Relaxed structures: Ga3Al3N4P2

In Ga3Al3N4P2, one N atom in 12 (site 3 of 4) was replaced by C, S or As. All runs used one cell of 36 atoms, in which the atoms and the lattice relaxed.

Ga3Al3N4P2 (P3m1), relaxed in optPBE-vdW (VASP):
{"group": "P3m1", "cell": {"a": 3.384, "c": 16.928}, "sites": [["Al", "1c", "2/3", "1/3", 0.343], ["Al", "1c", "2/3", "1/3", 0.6378], ["Al", "1c", "2/3", "1/3", 0.9902], ["Ga", "1b", "1/3", "2/3", 0.1952], ["Ga", "1b", "1/3", "2/3", 0.4907], ["Ga", "1b", "1/3", "2/3", 0.8429], ["N", "1b", "1/3", "2/3", 0.3135], ["N", "1b", "1/3", "2/3", 0.609], ["N", "1b", "1/3", "2/3", 0.9614], ["N", "1c", "2/3", "1/3", 0.4562], ["P", "1c", "2/3", "1/3", 0.1311], ["P", "1c", "2/3", "1/3", 0.779]]}

Ga3Al3N4P2 (P3m1), relaxed in HSE06 (our DFT code):
{"group": "P3m1", "cell": {"a": 3.353, "c": 16.694}, "sites": [["Al", "1b", "1/3", "2/3", 0.3432], ["Al", "1b", "1/3", "2/3", 0.637], ["Al", "1b", "1/3", "2/3", 0.99], ["Ga", "1c", "2/3", "1/3", 0.1959], ["Ga", "1c", "2/3", "1/3", 0.4902], ["Ga", "1c", "2/3", "1/3", 0.8431], ["N", "1b", "1/3", "2/3", 0.4568], ["N", "1c", "2/3", "1/3", 0.314], ["N", "1c", "2/3", "1/3", 0.6079], ["N", "1c", "2/3", "1/3", 0.9612], ["P", "1b", "1/3", "2/3", 0.1318], ["P", "1b", "1/3", "2/3", 0.7789]]}

C substituting for N (site 3 of 4) in Ga3Al3N4P2 (P3m1), 1 in 12, relaxed in r2SCAN (our DFT code):
{"group": "P31m", "cell": {"a": 5.777, "c": 16.858}, "sites": [["Al", "1a", 0, 0, 0.0092], ["Al", "1a", 0, 0, 0.3788], ["Al", "1a", 0, 0, 0.6522], ["Al", "2b", "1/3", "2/3", 0.0107], ["Al", "2b", "1/3", "2/3", 0.3643], ["Al", "2b", "1/3", "2/3", 0.6545], ["C", "1a", 0, 0, 0.5359], ["Ga", "3c", 0, 0.3271, 0.156], ["Ga", "3c", 0, 0.3344, 0.8024], ["Ga", "3c", 0, 0.3355, 0.5097], ["N", "2b", "1/3", "2/3", 0.5432], ["N", "3c", 0, 0.3319, 0.0388], ["N", "3c", 0, 0.3353, 0.6879], ["N", "3c", 0, 0.3418, 0.39], ["P", "1a", 0, 0, 0.2263], ["P", "1a", 0, 0, 0.8685], ["P", "2b", "1/3", "2/3", 0.22], ["P", "2b", "1/3", "2/3", 0.8698]]}

C substituting for N (site 3 of 4) in Ga3Al3N4P2 (P3m1), 1 in 12, relaxed in PBEsol (our DFT code):
{"group": "P31m", "cell": {"a": 5.77, "c": 16.856}, "sites": [["Al", "1a", 0, 0, 0.0093], ["Al", "1a", 0, 0, 0.38], ["Al", "1a", 0, 0, 0.6519], ["Al", "2b", "1/3", "2/3", 0.0112], ["Al", "2b", "1/3", "2/3", 0.3642], ["Al", "2b", "1/3", "2/3", 0.6546], ["C", "1a", 0, 0, 0.5351], ["Ga", "3c", 0, 0.3259, 0.1558], ["Ga", "3c", 0, 0.3345, 0.802], ["Ga", "3c", 0, 0.3363, 0.5096], ["N", "2b", "1/3", "2/3", 0.5429], ["N", "3c", 0, 0.3317, 0.0387], ["N", "3c", 0, 0.335, 0.6875], ["N", "3c", 0, 0.3419, 0.3899], ["P", "1a", 0, 0, 0.2277], ["P", "1a", 0, 0, 0.8687], ["P", "2b", "1/3", "2/3", 0.2203], ["P", "2b", "1/3", "2/3", 0.8702]]}

C substituting for N (site 3 of 4) in Ga3Al3N4P2 (P3m1), 1 in 12, relaxed in optPBE-vdW (VASP):
{"group": "P31m", "cell": {"a": 5.83, "c": 17.083}, "sites": [["Al", "1a", 0, 0, 0.009], ["Al", "1a", 0, 0, 0.374], ["Al", "1a", 0, 0, 0.6534], ["Al", "2b", "1/3", "2/3", 0.0104], ["Al", "2b", "1/3", "2/3", 0.364], ["Al", "2b", "1/3", "2/3", 0.6545], ["C", "1a", 0, 0, 0.5384], ["Ga", "3c", 0, 0.3286, 0.156], ["Ga", "3c", 0, 0.3327, 0.5097], ["Ga", "3c", 0, 0.335, 0.8029], ["N", "2b", "1/3", "2/3", 0.5435], ["N", "3c", 0, 0.3321, 0.0384], ["N", "3c", 0, 0.3359, 0.6883], ["N", "3c", 0, 0.3401, 0.3892], ["P", "1a", 0, 0, 0.2254], ["P", "1a", 0, 0, 0.8691], ["P", "2b", "1/3", "2/3", 0.2205], ["P", "2b", "1/3", "2/3", 0.8707]]}

C substituting for N (site 3 of 4) in Ga3Al3N4P2 (P3m1), 1 in 12, relaxed in HSE06 (our DFT code):
{"group": "P31m", "cell": {"a": 5.771, "c": 16.87}, "sites": [["Al", "1a", 0, 0, 0.009], ["Al", "1a", 0, 0, 0.3807], ["Al", "1a", 0, 0, 0.6516], ["Al", "2b", "1/3", "2/3", 0.0105], ["Al", "2b", "1/3", "2/3", 0.3646], ["Al", "2b", "1/3", "2/3", 0.6543], ["C", "1a", 0, 0, 0.5353], ["Ga", "3c", 0, 0.3265, 0.1556], ["Ga", "3c", 0, 0.3343, 0.8018], ["Ga", "3c", 0, 0.3366, 0.5099], ["N", "2b", "1/3", "2/3", 0.5433], ["N", "3c", 0, 0.3319, 0.0387], ["N", "3c", 0, 0.3352, 0.6875], ["N", "3c", 0, 0.3421, 0.3904], ["P", "1a", 0, 0, 0.2272], ["P", "1a", 0, 0, 0.8686], ["P", "2b", "1/3", "2/3", 0.2204], ["P", "2b", "1/3", "2/3", 0.8698]]}

S substituting for N (site 3 of 4) in Ga3Al3N4P2 (P3m1), 1 in 12, relaxed in r2SCAN (our DFT code):
{"group": "P31m", "cell": {"a": 5.884, "c": 16.932}, "sites": [["Al", "1a", 0, 0, 0.0089], ["Al", "1a", 0, 0, 0.3604], ["Al", "1a", 0, 0, 0.6801], ["Al", "2b", "1/3", "2/3", 0.0121], ["Al", "2b", "1/3", "2/3", 0.3534], ["Al", "2b", "1/3", "2/3", 0.6609], ["Ga", "3c", 0, 0.3284, 0.1553], ["Ga", "3c", 0, 0.3414, 0.8091], ["Ga", "3c", 0, 0.384, 0.5023], ["N", "2b", "1/3", "2/3", 0.5456], ["N", "3c", 0, 0.3309, 0.0385], ["N", "3c", 0, 0.338, 0.6912], ["N", "3c", 0, 0.342, 0.3878], ["P", "1a", 0, 0, 0.221], ["P", "1a", 0, 0, 0.8655], ["P", "2b", "1/3", "2/3", 0.2151], ["P", "2b", "1/3", "2/3", 0.8721], ["S", "1a", 0, 0, 0.5429]]}

S substituting for N (site 3 of 4) in Ga3Al3N4P2 (P3m1), 1 in 12, relaxed in PBEsol (our DFT code):
{"group": "P31m", "cell": {"a": 5.877, "c": 16.918}, "sites": [["Al", "1a", 0, 0, 0.0085], ["Al", "1a", 0, 0, 0.3616], ["Al", "1a", 0, 0, 0.6812], ["Al", "2b", "1/3", "2/3", 0.0129], ["Al", "2b", "1/3", "2/3", 0.3534], ["Al", "2b", "1/3", "2/3", 0.6611], ["Ga", "3c", 0, 0.3269, 0.155], ["Ga", "3c", 0, 0.3429, 0.8087], ["Ga", "3c", 0, 0.384, 0.5023], ["N", "2b", "1/3", "2/3", 0.5455], ["N", "3c", 0, 0.3303, 0.0382], ["N", "3c", 0, 0.3386, 0.6908], ["N", "3c", 0, 0.3419, 0.3877], ["P", "1a", 0, 0, 0.2222], ["P", "1a", 0, 0, 0.8647], ["P", "2b", "1/3", "2/3", 0.2148], ["P", "2b", "1/3", "2/3", 0.8728], ["S", "1a", 0, 0, 0.543]]}

S substituting for N (site 3 of 4) in Ga3Al3N4P2 (P3m1), 1 in 12, relaxed in optPBE-vdW (VASP):
{"group": "P31m", "cell": {"a": 5.947, "c": 17.13}, "sites": [["Al", "1a", 0, 0, 0.0089], ["Al", "1a", 0, 0, 0.3601], ["Al", "1a", 0, 0, 0.6794], ["Al", "2b", "1/3", "2/3", 0.0119], ["Al", "2b", "1/3", "2/3", 0.3529], ["Al", "2b", "1/3", "2/3", 0.6613], ["Ga", "3c", 0, 0.3284, 0.1555], ["Ga", "3c", 0, 0.3407, 0.8098], ["Ga", "3c", 0, 0.3845, 0.502], ["N", "2b", "1/3", "2/3", 0.5464], ["N", "3c", 0, 0.3311, 0.0382], ["N", "3c", 0, 0.3374, 0.6914], ["N", "3c", 0, 0.3421, 0.3868], ["P", "1a", 0, 0, 0.2211], ["P", "1a", 0, 0, 0.8666], ["P", "2b", "1/3", "2/3", 0.2151], ["P", "2b", "1/3", "2/3", 0.8725], ["S", "1a", 0, 0, 0.5427]]}

S substituting for N (site 3 of 4) in Ga3Al3N4P2 (P3m1), 1 in 12, relaxed in HSE06 (our DFT code):
{"group": "P31m", "cell": {"a": 5.883, "c": 16.934}, "sites": [["Al", "1a", 0, 0, 0.0088], ["Al", "1a", 0, 0, 0.361], ["Al", "1a", 0, 0, 0.6803], ["Al", "2b", "1/3", "2/3", 0.0124], ["Al", "2b", "1/3", "2/3", 0.3537], ["Al", "2b", "1/3", "2/3", 0.6607], ["Ga", "3c", 0, 0.3281, 0.1551], ["Ga", "3c", 0, 0.342, 0.8085], ["Ga", "3c", 0, 0.3844, 0.5024], ["N", "2b", "1/3", "2/3", 0.5453], ["N", "3c", 0, 0.3308, 0.0385], ["N", "3c", 0, 0.338, 0.6908], ["N", "3c", 0, 0.3422, 0.3882], ["P", "1a", 0, 0, 0.2216], ["P", "1a", 0, 0, 0.8652], ["P", "2b", "1/3", "2/3", 0.2154], ["P", "2b", "1/3", "2/3", 0.8722], ["S", "1a", 0, 0, 0.5429]]}

As substituting for N (site 3 of 4) in Ga3Al3N4P2 (P3m1), 1 in 12, relaxed in r2SCAN (our DFT code):
{"group": "P31m", "cell": {"a": 5.891, "c": 16.914}, "sites": [["Al", "1a", 0, 0, 0.0078], ["Al", "1a", 0, 0, 0.3667], ["Al", "1a", 0, 0, 0.6788], ["Al", "2b", "1/3", "2/3", 0.0131], ["Al", "2b", "1/3", "2/3", 0.3525], ["Al", "2b", "1/3", "2/3", 0.6596], ["As", "1a", 0, 0, 0.5391], ["Ga", "3c", 0, 0.3245, 0.1558], ["Ga", "3c", 0, 0.3437, 0.8099], ["Ga", "3c", 0, 0.3845, 0.5019], ["N", "2b", "1/3", "2/3", 0.5448], ["N", "3c", 0, 0.3287, 0.0389], ["N", "3c", 0, 0.3415, 0.6934], ["N", "3c", 0, 0.352, 0.3851], ["P", "1a", 0, 0, 0.224], ["P", "1a", 0, 0, 0.865], ["P", "2b", "1/3", "2/3", 0.2131], ["P", "2b", "1/3", "2/3", 0.8738]]}

As substituting for N (site 3 of 4) in Ga3Al3N4P2 (P3m1), 1 in 12, relaxed in PBEsol (our DFT code):
{"group": "P31m", "cell": {"a": 5.879, "c": 16.935}, "sites": [["Al", "1a", 0, 0, 0.0075], ["Al", "1a", 0, 0, 0.3685], ["Al", "1a", 0, 0, 0.6797], ["Al", "2b", "1/3", "2/3", 0.014], ["Al", "2b", "1/3", "2/3", 0.3526], ["Al", "2b", "1/3", "2/3", 0.6595], ["As", "1a", 0, 0, 0.5394], ["Ga", "3c", 0, 0.3226, 0.1553], ["Ga", "3c", 0, 0.3451, 0.8092], ["Ga", "3c", 0, 0.3856, 0.5017], ["N", "2b", "1/3", "2/3", 0.5446], ["N", "3c", 0, 0.3284, 0.0386], ["N", "3c", 0, 0.342, 0.693], ["N", "3c", 0, 0.3513, 0.385], ["P", "1a", 0, 0, 0.2255], ["P", "1a", 0, 0, 0.8646], ["P", "2b", "1/3", "2/3", 0.2131], ["P", "2b", "1/3", "2/3", 0.8746]]}

As substituting for N (site 3 of 4) in Ga3Al3N4P2 (P3m1), 1 in 12, relaxed in optPBE-vdW (VASP):
{"group": "P31m", "cell": {"a": 5.947, "c": 17.146}, "sites": [["Al", "1a", 0, 0, 0.0079], ["Al", "1a", 0, 0, 0.3658], ["Al", "1a", 0, 0, 0.6785], ["Al", "2b", "1/3", "2/3", 0.0127], ["Al", "2b", "1/3", "2/3", 0.3521], ["Al", "2b", "1/3", "2/3", 0.6598], ["As", "1a", 0, 0, 0.5394], ["Ga", "3c", 0, 0.3249, 0.1558], ["Ga", "3c", 0, 0.3431, 0.8102], ["Ga", "3c", 0, 0.3846, 0.5016], ["N", "2b", "1/3", "2/3", 0.5454], ["N", "3c", 0, 0.3292, 0.0386], ["N", "3c", 0, 0.3411, 0.6935], ["N", "3c", 0, 0.3516, 0.3844], ["P", "1a", 0, 0, 0.2239], ["P", "1a", 0, 0, 0.8662], ["P", "2b", "1/3", "2/3", 0.2136], ["P", "2b", "1/3", "2/3", 0.8743]]}

As substituting for N (site 3 of 4) in Ga3Al3N4P2 (P3m1), 1 in 12, relaxed in HSE06 (our DFT code):
{"group": "P31m", "cell": {"a": 5.889, "c": 16.916}, "sites": [["Al", "1a", 0, 0, 0.0076], ["Al", "1a", 0, 0, 0.3671], ["Al", "1a", 0, 0, 0.6788], ["Al", "2b", "1/3", "2/3", 0.0133], ["Al", "2b", "1/3", "2/3", 0.3526], ["Al", "2b", "1/3", "2/3", 0.6593], ["As", "1a", 0, 0, 0.5392], ["Ga", "3c", 0, 0.324, 0.1556], ["Ga", "3c", 0, 0.3443, 0.8095], ["Ga", "3c", 0, 0.3853, 0.5019], ["N", "2b", "1/3", "2/3", 0.5446], ["N", "3c", 0, 0.3286, 0.0389], ["N", "3c", 0, 0.3416, 0.6932], ["N", "3c", 0, 0.3518, 0.3854], ["P", "1a", 0, 0, 0.2245], ["P", "1a", 0, 0, 0.8648], ["P", "2b", "1/3", "2/3", 0.2133], ["P", "2b", "1/3", "2/3", 0.8742]]}
